Relaxed structures: TaNbO5

In TaNbO5, every O atom was replaced by S or Se. Each began in the structure of TaNbO5, and the atoms and the lattice relaxed within its symmetry.

TaNbO5 (Imma), unstable to distortion according to a learned potential, relaxed in PBE (VASP):
{"group": "Imma", "cell": {"a": 3.861, "b": 7.771, "c": 13.159}, "sites": [["Nb", "4e", 0, 0.25, 0.8545], ["O", "4e", 0, 0.25, 0.0001], ["O", "4e", 0, 0.25, 0.315], ["O", "4e", 0, 0.25, 0.6845], ["O", "8h", 0, 0.0009, 0.8516], ["Ta", "4e", 0, 0.25, 0.1452]]}
